Relaxed structures: MoAs2

The crystal structure of MoAs2 was changed from C2/m to Cmc21, C2 or pyrite. The composition was held, and the atoms and the lattice relaxed within each structure's symmetry.

MoAs2 (Pa-3), spin-polarized, unstable to distortion according to a learned potential, relaxed in r2SCAN (VASP):
{"group": "Pa-3", "cell": {"a": 6.277}, "sites": [["As", "8c", 0.1127, 0.6127, 0.8873], ["Mo", "4a", 0, 0, 0]]}
